Relaxed structures: Cu2HgSiTe4

A uniaxial stress strained Cu2HgSiTe4 along [110]. Positive strain is tensile. Indices refer to the conventional cell of the ordered crystal (I-42m). The atoms and the rest of the lattice relaxed, so that the only stress is the imposed one.

Cu2HgSiTe4 (I-42m), relaxed in PW91 (GPAW):
{"group": "I-42m", "cell": {"a": 6.21, "c": 11.928}, "sites": [["Cu", "4d", 0, 0.5, 0.25], ["Hg", "2a", 0, 0, 0], ["Si", "2b", 0, 0, 0.5], ["Te", "8i", 0.2288, 0.2288, 0.3644]]}

Cu2HgSiTe4 (I-42m), -0.75% uniaxial strain along [110], relaxed in r2SCAN (VASP):
{"group": "Fmm2", "cell": {"a": 8.635, "b": 8.698, "c": 11.9}, "sites": [["Cu", "8b", 0.25, 0.25, 0.2505], ["Hg", "4a", 0, 0, 0.0004], ["Si", "4a", 0, 0, 0.5001], ["Te", "8c", 0, 0.2288, 0.6347], ["Te", "8d", 0.2291, 0, 0.3645]]}

Cu2HgSiTe4 (I-42m), -0.75% uniaxial strain along [110], relaxed in PBE (Quantum ESPRESSO) (doubtful):
{"group": "Fmm2", "cell": {"a": 8.748, "b": 8.818, "c": 12.008}, "sites": [["Cu", "8b", 0.25, 0.25, 0.2506], ["Hg", "4a", 0, 0, 0.0003], ["Si", "4a", 0, 0, 0.5002], ["Te", "8c", 0, 0.2286, 0.635], ["Te", "8d", 0.2286, 0, 0.3642]]}

Cu2HgSiTe4 (I-42m), -0.75% uniaxial strain along [110], relaxed in PW91 (GPAW):
{"group": "Fmm2", "cell": {"a": 8.717, "b": 8.782, "c": 11.984}, "sites": [["Cu", "8b", 0.25, 0.25, 0.2505], ["Hg", "4a", 0, 0, 0.0003], ["Si", "4a", 0, 0, 0.5002], ["Te", "8c", 0, 0.2288, 0.6351], ["Te", "8d", 0.2289, 0, 0.3641]]}

Cu2HgSiTe4 (I-42m), +0.75% uniaxial strain along [110], relaxed in r2SCAN (VASP):
{"group": "Fmm2", "cell": {"a": 8.702, "b": 8.766, "c": 11.786}, "sites": [["Cu", "8b", 0.25, 0.25, 0.2505], ["Hg", "4a", 0, 0, 0.0003], ["Si", "4a", 0, 0, 0.5002], ["Te", "8c", 0, 0.2286, 0.635], ["Te", "8d", 0.2287, 0, 0.3643]]}

Cu2HgSiTe4 (I-42m), +0.75% uniaxial strain along [110], relaxed in PBE (Quantum ESPRESSO) (doubtful):
{"group": "Fmm2", "cell": {"a": 8.819, "b": 8.88, "c": 11.892}, "sites": [["Cu", "8b", 0.25, 0.25, 0.2505], ["Hg", "4a", 0, 0, 0.0002], ["Si", "4a", 0, 0, 0.5002], ["Te", "8c", 0, 0.2283, 0.6354], ["Te", "8d", 0.2284, 0, 0.364]]}

Cu2HgSiTe4 (I-42m), +0.75% uniaxial strain along [110], relaxed in PW91 (GPAW):
{"group": "Fmm2", "cell": {"a": 8.784, "b": 8.849, "c": 11.871}, "sites": [["Cu", "8b", 0.25, 0.25, 0.2505], ["Hg", "4a", 0, 0, 0.0003], ["Si", "4a", 0, 0, 0.5002], ["Te", "8c", 0, 0.2286, 0.6354], ["Te", "8d", 0.2287, 0, 0.3639]]}

Cu2HgSiTe4 (I-42m), +1.5% uniaxial strain along [110], relaxed in r2SCAN (VASP):
{"group": "Fmm2", "cell": {"a": 8.706, "b": 8.831, "c": 11.729}, "sites": [["Cu", "8b", 0.25, 0.25, 0.2509], ["Hg", "4a", 0, 0, 0.0006], ["Si", "4a", 0, 0, 0.5004], ["Te", "8c", 0, 0.2284, 0.6348], ["Te", "8d", 0.2286, 0, 0.3638]]}

Cu2HgSiTe4 (I-42m), +1.5% uniaxial strain along [110], relaxed in PBE (Quantum ESPRESSO) (doubtful):
{"group": "Fmm2", "cell": {"a": 8.817, "b": 8.946, "c": 11.819}, "sites": [["Cu", "8b", 0.25, 0.25, 0.251], ["Hg", "4a", 0, 0, 0.0005], ["Si", "4a", 0, 0, 0.5005], ["Te", "8c", 0, 0.2281, 0.6352], ["Te", "8d", 0.2283, 0, 0.3634]]}

Cu2HgSiTe4 (I-42m), +1.5% uniaxial strain along [110], relaxed in PW91 (GPAW):
{"group": "Fmm2", "cell": {"a": 8.786, "b": 8.915, "c": 11.813}, "sites": [["Cu", "8b", 0.25, 0.25, 0.2509], ["Hg", "4a", 0, 0, 0.0006], ["Si", "4a", 0, 0, 0.5004], ["Te", "8c", 0, 0.2284, 0.6352], ["Te", "8d", 0.2286, 0, 0.3634]]}

Cu2HgSiTe4 (I-42m), +1.5% uniaxial strain along [110], other dimensions held, relaxed in r2SCAN (VASP):
{"group": "Fmm2", "cell": {"a": 8.701, "b": 8.831, "c": 11.843}, "sites": [["Cu", "8b", 0.25, 0.25, 0.251], ["Hg", "4a", 0, 0, 0.0006], ["Si", "4a", 0, 0, 0.5004], ["Te", "8c", 0, 0.2283, 0.6345], ["Te", "8d", 0.2286, 0, 0.364]]}

Cu2HgSiTe4 (I-42m), +1.5% uniaxial strain along [110], other dimensions held, relaxed in PBE (Quantum ESPRESSO) (doubtful):
{"group": "Fmm2", "cell": {"a": 8.814, "b": 8.946, "c": 11.95}, "sites": [["Cu", "8b", 0.25, 0.25, 0.251], ["Hg", "4a", 0, 0, 0.0005], ["Si", "4a", 0, 0, 0.5005], ["Te", "8c", 0, 0.2281, 0.6349], ["Te", "8d", 0.2282, 0, 0.3637]]}

Cu2HgSiTe4 (I-42m), +1.5% uniaxial strain along [110], other dimensions held, relaxed in PW91 (GPAW):
{"group": "Fmm2", "cell": {"a": 8.783, "b": 8.915, "c": 11.929}, "sites": [["Cu", "8b", 0.25, 0.25, 0.2509], ["Hg", "4a", 0, 0, 0.0005], ["Si", "4a", 0, 0, 0.5004], ["Te", "8c", 0, 0.2283, 0.6349], ["Te", "8d", 0.2285, 0, 0.3636]]}
